Relaxed structures: Al8P3As2Sb3

In Al8P3As2Sb3, one As atom in 6 (site 2 of 2) was replaced by Se or Sn. All runs used one cell of 48 atoms, in which the atoms and the lattice relaxed.

Al8P3As2Sb3 (P3m1), relaxed in r2SCAN (VASP):
{"group": "P3m1", "cell": {"a": 4.078, "c": 26.959}, "sites": [["Al", "1a", 0, 0, 0.1132], ["Al", "1a", 0, 0, 0.3719], ["Al", "1a", 0, 0, 0.624], ["Al", "1a", 0, 0, 0.8834], ["Al", "1c", "2/3", "1/3", 0.2342], ["Al", "1c", "2/3", "1/3", 0.51], ["Al", "1c", "2/3", "1/3", 0.7624], ["Al", "1c", "2/3", "1/3", 0.9982], ["As", "1a", 0, 0, 0.7917], ["As", "1c", "2/3", "1/3", 0.1429], ["P", "1a", 0, 0, 0.0247], ["P", "1a", 0, 0, 0.5357], ["P", "1c", "2/3", "1/3", 0.9097], ["Sb", "1a", 0, 0, 0.2735], ["Sb", "1c", "2/3", "1/3", 0.4111], ["Sb", "1c", "2/3", "1/3", 0.6636]]}

Se substituting for As (site 2 of 2) in Al8P3As2Sb3 (P3m1), 1 in 6, relaxed in PBE (VASP):
{"group": "P31m", "cell": {"a": 7.149, "c": 27.051}, "sites": [["Al", "1a", 0, 0, 0.0026], ["Al", "1a", 0, 0, 0.237], ["Al", "1a", 0, 0, 0.4882], ["Al", "1a", 0, 0, 0.7639], ["Al", "2b", "1/3", "2/3", 0.0023], ["Al", "2b", "1/3", "2/3", 0.237], ["Al", "2b", "1/3", "2/3", 0.4884], ["Al", "2b", "1/3", "2/3", 0.7657], ["Al", "3c", 0, 0.655, 0.8895], ["Al", "3c", 0, 0.6665, 0.1157], ["Al", "3c", 0, 0.6666, 0.3757], ["Al", "3c", 0, 0.6672, 0.6271], ["As", "2b", "1/3", "2/3", 0.8574], ["As", "3c", 0, 0.6666, 0.208], ["P", "1a", 0, 0, 0.0907], ["P", "2b", "1/3", "2/3", 0.0905], ["P", "3c", 0, 0.6666, 0.4643], ["P", "3c", 0, 0.6676, 0.9766], ["Sb", "1a", 0, 0, 0.3365], ["Sb", "1a", 0, 0, 0.5884], ["Sb", "2b", "1/3", "2/3", 0.3364], ["Sb", "2b", "1/3", "2/3", 0.5886], ["Sb", "3c", 0, 0.6652, 0.7268], ["Se", "1a", 0, 0, 0.8583]]}

Sn substituting for As (site 2 of 2) in Al8P3As2Sb3 (P3m1), 1 in 6, spin-polarized, relaxed in PBE (VASP):
{"group": "P31m", "cell": {"a": 7.124, "c": 27.346}, "sites": [["Al", "1a", 0, 0, 0.0016], ["Al", "1a", 0, 0, 0.2373], ["Al", "1a", 0, 0, 0.4896], ["Al", "1a", 0, 0, 0.7617], ["Al", "2b", "1/3", "2/3", 0.0044], ["Al", "2b", "1/3", "2/3", 0.2372], ["Al", "2b", "1/3", "2/3", 0.4879], ["Al", "2b", "1/3", "2/3", 0.7676], ["Al", "3c", 0, 0.6541, 0.8899], ["Al", "3c", 0, 0.6624, 0.6267], ["Al", "3c", 0, 0.6671, 0.3758], ["Al", "3c", 0, 0.6676, 0.1167], ["As", "2b", "1/3", "2/3", 0.8581], ["As", "3c", 0, 0.6671, 0.2085], ["P", "1a", 0, 0, 0.0904], ["P", "2b", "1/3", "2/3", 0.0923], ["P", "3c", 0, 0.6621, 0.978], ["P", "3c", 0, 0.6675, 0.4633], ["Sb", "1a", 0, 0, 0.3358], ["Sb", "1a", 0, 0, 0.5887], ["Sb", "2b", "1/3", "2/3", 0.3359], ["Sb", "2b", "1/3", "2/3", 0.5861], ["Sb", "3c", 0, 0.661, 0.7242], ["Sn", "1a", 0, 0, 0.8566]]}

Sn substituting for As (site 2 of 2) in Al8P3As2Sb3 (P3m1), 1 in 6, spin-polarized, relaxed in r2SCAN (VASP):
{"group": "P31m", "cell": {"a": 7.07, "c": 27.167}, "sites": [["Al", "1a", 0, 0, 0.0017], ["Al", "1a", 0, 0, 0.2372], ["Al", "1a", 0, 0, 0.4898], ["Al", "1a", 0, 0, 0.7613], ["Al", "2b", "1/3", "2/3", 0.0044], ["Al", "2b", "1/3", "2/3", 0.2371], ["Al", "2b", "1/3", "2/3", 0.488], ["Al", "2b", "1/3", "2/3", 0.7677], ["Al", "3c", 0, 0.6532, 0.8898], ["Al", "3c", 0, 0.6624, 0.6268], ["Al", "3c", 0, 0.6672, 0.3756], ["Al", "3c", 0, 0.6675, 0.1171], ["As", "2b", "1/3", "2/3", 0.858], ["As", "3c", 0, 0.6671, 0.2086], ["P", "1a", 0, 0, 0.0906], ["P", "2b", "1/3", "2/3", 0.0923], ["P", "3c", 0, 0.662, 0.9779], ["P", "3c", 0, 0.6675, 0.4631], ["Sb", "1a", 0, 0, 0.3356], ["Sb", "1a", 0, 0, 0.5888], ["Sb", "2b", "1/3", "2/3", 0.3358], ["Sb", "2b", "1/3", "2/3", 0.5861], ["Sb", "3c", 0, 0.6604, 0.7241], ["Sn", "1a", 0, 0, 0.8562]]}
